Relaxed structures: Pb4Sn3S5Se2

In Pb4Sn3S5Se2, one Sn atom in 9 (site 1 of 3) was replaced by Ge, In or Sb. All runs used one cell of 42 atoms, in which the atoms and the lattice relaxed.

Pb4Sn3S5Se2 (Cm), relaxed in PBEsol (our DFT code):
{"group": "Cm", "cell": {"a": 7.21, "b": 4.167, "c": 23.937, "beta": 95.83}, "sites": [["Pb", "2a", 0.0729, 0.5, 0.7176], ["Pb", "2a", 0.143, 0, 0.4281], ["Pb", "2a", 0.2136, 0.5, 0.142], ["Pb", "2a", 0.4283, 0, 0.2851], ["S", "2a", 0.0711, 0, 0.2135], ["S", "2a", 0.1412, 0.5, 0.9242], ["S", "2a", 0.2155, 0, 0.6459], ["S", "2a", 0.2856, 0.5, 0.3568], ["S", "2a", 0.4302, 0.5, 0.7898], ["Se", "2a", 0.0023, 0.5, 0.506], ["Se", "2a", 0.3544, 0, 0.0642], ["Sn", "2a", 0.2852, 0, 0.8568], ["Sn", "2a", 0.3603, 0.5, 0.5786], ["Sn", "2a", 0.4964, 0.5, 0.9914]]}

Pb4Sn3S5Se2 (Cm), relaxed in LDA (CP2K):
{"group": "Cm", "cell": {"a": 7.119, "b": 4.115, "c": 23.626, "beta": 95.85}, "sites": [["Pb", "2a", 0.0717, 0.5, 0.7148], ["Pb", "2a", 0.2861, 0, 0.8569], ["Pb", "2a", 0.3572, 0.5, 0.5726], ["Pb", "2a", 0.4273, 0, 0.283], ["S", "2a", 0.0701, 0, 0.2111], ["S", "2a", 0.2145, 0, 0.6435], ["S", "2a", 0.2846, 0.5, 0.3543], ["S", "2a", 0.3587, 0, 0.0754], ["S", "2a", 0.4286, 0.5, 0.7858], ["Se", "2a", 0.1451, 0.5, 0.9341], ["Se", "2a", 0.4981, 0, 0.4953], ["Sn", "2a", 0.0033, 0, 0.0073], ["Sn", "2a", 0.14, 0, 0.4223], ["Sn", "2a", 0.2149, 0.5, 0.1435]]}

Ge substituting for Sn (site 1 of 3) in Pb4Sn3S5Se2 (Cm), 1 in 9, relaxed in PBEsol (our DFT code):
42
Lattice="-6.2311 3.6012 -0.0018 0.0032 -7.1969 -0.0018 2.0861 1.2044 23.7516" pbc="T T T"
Sn -2.079 -3.599 0.177
Sn -4.157 -0.001 0.177
Ge -0.003 -0.002 0.303
S 0.002 -4.95 1.722
S -1.949 -1.125 1.723
S -4.286 2.477 1.722
Sn -4.17 -2.408 3.345
Sn -0.001 -2.38 3.35
Sn -2.061 1.189 3.35
S 0 0 4.893
S -2.07 -3.596 4.968
S -4.149 0.006 4.968
Pb 0.008 -4.772 6.682
Pb -2.09 -1.206 6.683
Pb -4.129 2.393 6.682
S -4.14 -2.39 8.384
S 0.005 -2.404 8.384
S -2.08 1.206 8.384
Sn -2.065 -3.591 10.001
Sn -4.142 0.007 10.001
Sn 0.01 0.006 10.005
Se 0.009 -4.799 11.726
Se -2.064 -1.192 11.725
Se -4.152 2.407 11.726
Pb -4.144 -2.393 13.597
Pb 0.01 -2.395 13.598
Pb -2.069 1.206 13.598
S -2.068 -3.594 15.29
S -4.147 0.006 15.29
S 0.006 0.004 15.286
Pb 0.012 -4.795 17.016
Pb -2.073 -1.197 17.017
Pb -4.147 2.408 17.016
S -4.144 -2.392 18.715
S 0.008 -2.396 18.711
S -2.071 1.205 18.711
Pb -2.06 -3.599 20.436
Pb -4.147 0.015 20.436
Pb -0.001 -0.001 20.438
Se 0.042 -4.813 22.284
Se -2.102 -1.213 22.284
Se -4.148 2.443 22.284

Ge substituting for Sn (site 1 of 3) in Pb4Sn3S5Se2 (Cm), 1 in 9, relaxed in LDA (CP2K):
42
Lattice="-6.1513 3.556 -0.0023 0.0039 -7.1052 -0.0023 2.0623 1.1907 23.4521" pbc="T T T"
Sn -2.044 -3.547 0.163
Sn -4.094 0.003 0.163
Ge 0.009 0.005 0.263
S 0.003 -4.873 1.682
S -1.948 -1.125 1.685
S -4.218 2.439 1.682
Sn -4.096 -2.365 3.321
Sn 0.007 -2.352 3.325
Sn -2.033 1.182 3.325
S -2.045 -3.552 4.906
S -4.098 0.005 4.906
S -0.004 -0.003 4.851
Pb 0.012 -4.713 6.619
Pb -2.053 -1.185 6.618
Pb -4.076 2.367 6.619
S -4.091 -2.362 8.269
S 0.004 -2.373 8.269
S -2.053 1.19 8.269
Sn -2.036 -3.543 9.901
Sn -4.087 0.008 9.901
Sn 0.013 0.007 9.909
Se 0.008 -4.737 11.597
Se -2.041 -1.178 11.597
Se -4.099 2.375 11.597
Pb -4.09 -2.361 13.452
Pb 0.011 -2.363 13.454
Pb -2.041 1.191 13.454
S -2.043 -3.548 15.094
S -4.094 0.005 15.094
S 0.003 0.002 15.091
Pb 0.015 -4.733 16.808
Pb -2.045 -1.181 16.806
Pb -4.091 2.379 16.808
S 0.008 -2.366 18.449
S -2.045 1.19 18.449
S -4.093 -2.363 18.456
Pb -2.025 -3.553 20.163
Pb -4.089 0.022 20.163
Pb 0.002 0.001 20.167
Se 0.048 -4.754 21.957
Se -2.081 -1.202 21.964
Se -4.094 2.419 21.957

In substituting for Sn (site 1 of 3) in Pb4Sn3S5Se2 (Cm), 1 in 9, relaxed in PBEsol (our DFT code):
42
Lattice="-6.2467 3.6161 0.0003 0.0083 -7.2178 0.0003 2.078 1.1997 23.718" pbc="T T T"
Sn -2.074 -3.613 0.202
Sn -4.167 0.01 0.202
In 0 0 0.233
S -0.002 -4.88 1.758
S -2.021 -1.167 1.77
S -4.227 2.438 1.758
Sn -4.142 -2.392 3.377
Sn 0.006 -2.405 3.382
Sn -2.08 1.208 3.382
S 0.002 0.001 4.924
S -2.084 -3.596 4.969
S -4.156 -0.007 4.969
Pb 0.01 -4.809 6.687
Pb -2.075 -1.198 6.686
Pb -4.16 2.413 6.687
S -4.16 -2.402 8.373
S 0.006 -2.414 8.38
S -2.087 1.213 8.38
Sn -2.07 -3.604 9.988
Sn -4.156 0.009 9.988
Sn 0.005 0.003 9.995
Se 0.005 -4.812 11.708
Se -2.08 -1.201 11.71
Se -4.165 2.41 11.708
Pb -4.158 -2.4 13.569
Pb 0.001 -2.404 13.571
Pb -2.081 1.203 13.571
S -2.076 -3.613 15.264
S -4.167 0.008 15.264
S -0.004 -0.002 15.265
Pb 0.008 -4.817 16.972
Pb -2.091 -1.207 16.974
Pb -4.167 2.416 16.972
S -4.162 -2.403 18.703
S -0.004 -2.404 18.665
S -2.084 1.198 18.665
Pb -2.067 -3.615 20.37
Pb -4.164 0.018 20.37
Pb -0.022 -0.013 20.384
Se 0.04 -4.838 22.245
Se -2.128 -1.229 22.228
Se -4.17 2.454 22.245

In substituting for Sn (site 1 of 3) in Pb4Sn3S5Se2 (Cm), 1 in 9, relaxed in LDA (CP2K):
42
Lattice="-6.169 3.571 -0.0006 0.008 -7.128 -0.0006 2.0568 1.1875 23.4208" pbc="T T T"
Sn -2.047 -3.568 0.168
Sn -4.114 0.012 0.168
In 0.002 0.001 0.213
S -0.004 -4.813 1.724
S -2.004 -1.157 1.737
S -4.171 2.403 1.724
Sn -4.082 -2.357 3.347
Sn 0.011 -2.375 3.352
Sn -2.052 1.197 3.352
S -2.06 -3.551 4.923
S -4.105 -0.009 4.923
S -0.002 -0.001 4.887
Pb 0.014 -4.75 6.621
Pb -2.042 -1.179 6.619
Pb -4.106 2.387 6.621
S -4.113 -2.375 8.269
S 0.006 -2.385 8.276
S -2.062 1.197 8.276
Sn -2.038 -3.555 9.888
Sn -4.098 0.012 9.888
Sn 0.012 0.007 9.893
Se 0.004 -4.752 11.587
Se -2.055 -1.187 11.591
Se -4.113 2.379 11.587
Pb -4.101 -2.367 13.42
Pb 0.005 -2.371 13.424
Pb -2.051 1.19 13.424
S -2.05 -3.568 15.074
S -4.115 0.009 15.074
S -0.003 -0.001 15.077
Pb 0.013 -4.756 16.759
Pb -2.06 -1.189 16.76
Pb -4.112 2.39 16.759
S -4.107 -2.371 18.439
S -0.003 -2.372 18.409
S -2.056 1.183 18.409
Pb -2.036 -3.568 20.09
Pb -4.108 0.021 20.09
Pb -0.018 -0.011 20.103
Se 0.04 -4.774 21.919
Se -2.094 -1.209 21.9
Se -4.115 2.421 21.919

Sb substituting for Sn (site 1 of 3) in Pb4Sn3S5Se2 (Cm), 1 in 9, relaxed in PBEsol (our DFT code):
42
Lattice="-6.2034 3.5507 -0.0181 -0.0267 -7.1476 -0.0181 2.1802 1.2587 24.1303" pbc="T T T"
Sn -2.082 -3.577 0.18
Sn -4.139 -0.015 0.18
Sb 0.002 0.001 0.228
S -0.012 -4.856 1.783
S -1.986 -1.146 1.778
S -4.211 2.418 1.783
Sn -4.14 -2.39 3.443
Sn 0.012 -2.368 3.461
Sn -2.045 1.195 3.461
S -2.065 -3.571 5.035
S -4.125 -0.003 5.035
S 0.023 0.013 4.998
Pb 0.012 -4.735 6.817
Pb -2.058 -1.188 6.821
Pb -4.095 2.378 6.817
S -4.114 -2.375 8.495
S 0.025 -2.366 8.515
S -2.036 1.204 8.515
Sn -2.042 -3.556 10.155
Sn -4.101 0.01 10.155
Sn 0.042 0.024 10.174
Se 0.032 -4.741 11.889
Se -2.027 -1.17 11.888
Se -4.09 2.398 11.889
Pb -4.096 -2.365 13.767
Pb 0.049 -2.349 13.782
Pb -2.01 1.217 13.782
S -2.02 -3.545 15.502
S -4.08 0.023 15.502
S 0.062 0.036 15.521
Pb 0.053 -4.721 17.217
Pb -2 -1.155 17.214
Pb -4.062 2.406 17.217
S -4.071 -2.351 18.99
S 0.074 -2.337 18.989
S -1.987 1.233 18.989
Pb -1.993 -3.53 20.658
Pb -4.054 0.039 20.658
Pb 0.092 0.053 20.669
Se 0.117 -4.731 22.615
Se -2.016 -1.164 22.62
Se -4.039 2.466 22.615

Sb substituting for Sn (site 1 of 3) in Pb4Sn3S5Se2 (Cm), 1 in 9, relaxed in LDA (CP2K):
42
Lattice="-6.1263 3.5102 -0.0182 -0.0233 -7.0607 -0.0182 2.154 1.2436 23.8463" pbc="T T T"
Sn -2.065 -3.539 0.157
Sn -4.097 -0.019 0.157
Sb -0.01 -0.006 0.174
S 0 -4.753 1.778
S -1.982 -1.144 1.765
S -4.117 2.376 1.778
Sn -4.094 -2.364 3.41
Sn 0.006 -2.35 3.43
Sn -2.032 1.18 3.43
S -2.028 -3.522 5.003
S -4.064 0.005 5.003
S 0.033 0.019 4.988
Pb 0.009 -4.686 6.745
Pb -4.054 2.351 6.745
Pb -2.03 -1.172 6.75
S -4.056 -2.341 8.405
S 0.033 -2.33 8.426
S -2.001 1.193 8.426
Sn -2.019 -3.515 10.05
Sn -4.053 0.009 10.05
Sn 0.039 0.023 10.068
Se 0.039 -4.677 11.781
Se -1.995 -1.152 11.78
Se -4.031 2.373 11.781
Pb -4.045 -2.336 13.614
Pb 0.047 -2.322 13.628
Pb -1.988 1.202 13.628
S -1.988 -3.496 15.325
S -4.022 0.027 15.325
S 0.069 0.04 15.347
Pb 0.051 -4.666 17.001
Pb -1.978 -1.142 16.998
Pb -4.016 2.378 17.001
S -4.014 -2.318 18.741
S 0.081 -2.305 18.75
S -1.956 1.223 18.75
Pb -1.973 -3.487 20.379
Pb -4.006 0.035 20.379
Pb 0.085 0.049 20.388
Se 0.117 -4.667 22.304
Se -1.978 -1.142 22.312
Se -3.983 2.435 22.304
